Relaxed structures: Mg3Y2Co2

Shear strain was applied to Mg3Y2Co2 between [100] and [010]. The strain is the decrease of the right angle between them, in hundredths of a radian. Indices refer to the conventional cell of the ordered crystal (Cmmm). Only the atoms relaxed in the strained cells.

Mg3Y2Co2 (Cmmm), relaxed in r2SCAN (our DFT code):
{"group": "Cmmm", "cell": {"a": 3.692, "b": 20.945, "c": 3.903}, "sites": [["Co", "4j", 0, 0.2795, 0.5], ["Mg", "2a", 0, 0, 0], ["Mg", "4j", 0, 0.4183, 0.5], ["Y", "4i", 0, 0.1766, 0]]}

Mg3Y2Co2 (Cmmm), relaxed in BEEF-vdW (VASP):
{"group": "Cmmm", "cell": {"a": 3.781, "b": 21.174, "c": 3.789}, "sites": [["Co", "4j", 0, 0.2827, 0.5], ["Mg", "2a", 0, 0, 0], ["Mg", "4j", 0, 0.4173, 0.5], ["Y", "4i", 0, 0.177, 0]]}

Mg3Y2Co2 (Cmmm), relaxed in HSE06 (our DFT code):
{"group": "Cmmm", "cell": {"a": 3.653, "b": 21.369, "c": 3.811}, "sites": [["Co", "4j", 0, 0.2807, 0.5], ["Mg", "2a", 0, 0, 0], ["Mg", "4j", 0, 0.4206, 0.5], ["Y", "4i", 0, 0.1754, 0]]}

Mg3Y2Co2 (Cmmm), +1.2% shear strain between [100] and [010], relaxed in r2SCAN (our DFT code):
{"group": "P2/m", "cell": {"a": 3.692, "b": 3.902, "c": 10.613, "beta": 99.33}, "sites": [["Co", "2n", 0.2784, 0.5, 0.559], ["Mg", "1a", 0, 0, 0], ["Mg", "2n", 0.4149, 0.5, 0.8365], ["Y", "2m", 0.1783, 0, 0.3532]]}

Mg3Y2Co2 (Cmmm), +1.2% shear strain between [100] and [010], relaxed in PBEsol (our DFT code):
{"group": "P2/m", "cell": {"a": 3.725, "b": 3.763, "c": 10.617, "beta": 99.41}, "sites": [["Co", "2n", 0.28, 0.5, 0.5626], ["Mg", "1a", 0, 0, 0], ["Mg", "2n", 0.4127, 0.5, 0.8321], ["Y", "2m", 0.1796, 0, 0.3558]]}

Mg3Y2Co2 (Cmmm), +1.2% shear strain between [100] and [010], relaxed in BEEF-vdW (VASP):
{"group": "P2/m", "cell": {"a": 3.782, "b": 3.788, "c": 10.734, "beta": 99.46}, "sites": [["Co", "2n", 0.2816, 0.5, 0.5654], ["Mg", "1a", 0, 0, 0], ["Mg", "2n", 0.4143, 0.5, 0.8346], ["Y", "2m", 0.1785, 0, 0.3539]]}

Mg3Y2Co2 (Cmmm), +1.2% shear strain between [100] and [010], relaxed in HSE06 (our DFT code):
{"group": "P2/m", "cell": {"a": 3.654, "b": 3.811, "c": 10.819, "beta": 99.03}, "sites": [["Co", "2n", 0.2817, 0.5, 0.5615], ["Mg", "1a", 0, 0, 0], ["Mg", "2n", 0.4185, 0.5, 0.841], ["Y", "2m", 0.1748, 0, 0.3509]]}

Mg3Y2Co2 (Cmmm), +2.4% shear strain between [100] and [010], relaxed in r2SCAN (our DFT code):
{"group": "P2/m", "cell": {"a": 3.692, "b": 3.902, "c": 10.592, "beta": 98.66}, "sites": [["Co", "2n", 0.2773, 0.5, 0.559], ["Mg", "1a", 0, 0, 0], ["Mg", "2n", 0.4115, 0.5, 0.8365], ["Y", "2m", 0.18, 0, 0.3532]]}

Mg3Y2Co2 (Cmmm), +2.4% shear strain between [100] and [010], relaxed in PBEsol (our DFT code):
{"group": "P2/m", "cell": {"a": 3.725, "b": 3.763, "c": 10.596, "beta": 98.75}, "sites": [["Co", "2n", 0.2788, 0.5, 0.5626], ["Mg", "1a", 0, 0, 0], ["Mg", "2n", 0.4094, 0.5, 0.8321], ["Y", "2m", 0.1812, 0, 0.3557]]}

Mg3Y2Co2 (Cmmm), +2.4% shear strain between [100] and [010], relaxed in BEEF-vdW (VASP):
{"group": "P2/m", "cell": {"a": 3.782, "b": 3.788, "c": 10.712, "beta": 98.79}, "sites": [["Co", "2n", 0.2804, 0.5, 0.5654], ["Mg", "1a", 0, 0, 0], ["Mg", "2n", 0.4104, 0.5, 0.8344], ["Y", "2m", 0.1803, 0, 0.3539]]}

Mg3Y2Co2 (Cmmm), +2.4% shear strain between [100] and [010], relaxed in HSE06 (our DFT code):
{"group": "P2/m", "cell": {"a": 3.654, "b": 3.811, "c": 10.798, "beta": 98.36}, "sites": [["Co", "2n", 0.2829, 0.5, 0.5617], ["Mg", "1a", 0, 0, 0], ["Mg", "2n", 0.4167, 0.5, 0.8408], ["Y", "2m", 0.1741, 0, 0.351]]}

Mg3Y2Co2 (Cmmm), +3.6% shear strain between [100] and [010], relaxed in r2SCAN (our DFT code):
{"group": "P2/m", "cell": {"a": 3.693, "b": 3.902, "c": 10.571, "beta": 97.99}, "sites": [["Co", "2n", 0.2762, 0.5, 0.559], ["Mg", "1a", 0, 0, 0], ["Mg", "2n", 0.4082, 0.5, 0.8365], ["Y", "2m", 0.1816, 0, 0.3531]]}

Mg3Y2Co2 (Cmmm), +3.6% shear strain between [100] and [010], relaxed in PBEsol (our DFT code):
{"group": "P2/m", "cell": {"a": 3.725, "b": 3.763, "c": 10.575, "beta": 98.08}, "sites": [["Co", "2n", 0.2775, 0.5, 0.5627], ["Mg", "1a", 0, 0, 0], ["Mg", "2n", 0.406, 0.5, 0.832], ["Y", "2m", 0.1829, 0, 0.3557]]}

Mg3Y2Co2 (Cmmm), +3.6% shear strain between [100] and [010], relaxed in BEEF-vdW (VASP):
{"group": "P2/m", "cell": {"a": 3.782, "b": 3.788, "c": 10.691, "beta": 98.12}, "sites": [["Co", "2n", 0.2792, 0.5, 0.5655], ["Mg", "1a", 0, 0, 0], ["Mg", "2n", 0.4069, 0.5, 0.8343], ["Y", "2m", 0.182, 0, 0.3539]]}

Mg3Y2Co2 (Cmmm), +3.6% shear strain between [100] and [010], relaxed in HSE06 (our DFT code):
{"group": "P2/m", "cell": {"a": 3.654, "b": 3.811, "c": 10.777, "beta": 97.69}, "sites": [["Co", "2n", 0.2852, 0.5, 0.562], ["Mg", "1a", 0, 0, 0], ["Mg", "2n", 0.4153, 0.5, 0.8405], ["Y", "2m", 0.1728, 0, 0.3512]]}
